ScRhAu2 (I-4m2)

The starting structure is a calculated one from the Alexandria database (agm003164140).

Our DFT code relaxed the cell in r2SCAN, with our DFT code's soft PAW datasets, plane waves to 500 eV, Gaussian smearing of 0.1 eV. That geometry also served for the hybrid HSE06 (our DFT code). A copy was also relaxed with PBEsol (our DFT code) and the machine-learned potential PET-OMat-S.

Computing times, on virtual CPUs of a shared AMD EPYC server
Method | k-points | One run
r2SCAN (our DFT code) | 12×12×12 | 92 s on 1 CPU
r2SCAN (VASP) | 12×12×12 | not given
PBEsol (our DFT code) | 12×12×12 | 55 s on 1 CPU
r2SCAN+SOC (our DFT code) | 12×12×12 | 2.9 min on 2 CPUs
HSE06 (our DFT code) | 11×11×11 | 2.8 min on 8 CPUs
PET-OMat-S | n/a | under 1 s on 1 CPU
PBEsol+DMFT (w2dynamics) | 10×10×10 | not given
One run is the wall time to compute the 4-atom cell from scratch, at fixed geometry with those k-points, plus any analysis of its bands, orbitals and charges, which differs between methods. DMFT's k-points and times are for primitive cells, which can have fewer atoms, and one run covers its bands and all the iterations of its loop.

The Fermi velocity is from interpolated bands, which at times puts it 10 to 20% too low. HSE06 tends to make a metal's bands too wide and its moments too large, so a GGA is often nearer to measurement. The density of states is a broadened average over interpolated bands, and can be 20% or more from the value at the Fermi level itself.

{"space_group": "I-4m2 (No. 119)", "abc_angstrom": [4.078, 4.078, 8.049], "angles": [90, 90, 90], "sites": [["Sc", "2a", 0, 0, 0], ["Rh", "2d", 0.5, 0, 0.25], ["Au", "2b", 0, 0, 0.5], ["Au", "2c", 0, 0.5, 0.25]]}

At 0 K, PBEsol finds no imaginary vibration at the zone centre.

Formation energy (eV/atom): r2SCAN gives −0.680, PBEsol gives −0.651, PET-OMat-S gives −0.649
Volume per atom (Å³): r2SCAN gives 16.73, PBEsol gives 16.34, PET-OMat-S gives 17.07
Bulk modulus (GPa): PBEsol gives 171, PET-OMat-S gives 143
Density of states at E_F (states/eV per atom): r2SCAN gives 0.40, HSE06 gives 0.33, PBEsol gives 0.43
Shear modulus (GPa): PBEsol gives 65, PET-OMat-S gives 52
Debye temperature from elasticity (K): PBEsol gives 285, PET-OMat-S gives 259
Highest phonon at Γ (cm⁻¹): PBEsol gives 219, PET-OMat-S gives 208
Mean Fermi velocity (10⁵ m/s): r2SCAN gives 5.2, HSE06 gives 6.3, PBEsol gives 4.8

It has no band gap in r2SCAN, and the states at the Fermi level are mainly Rh d and Sc d. It has none in HSE06 either. Dynamical mean-field theory (PBEsol+DMFT in w2dynamics; U = 4.5 eV and J = 0.67 eV on Rh d) describes the paramagnet at 600 K. Such results depend on U and J. The paramagnet is a Fermi liquid. It has a mass enhancement of 1.1 and no large unscreened d moment.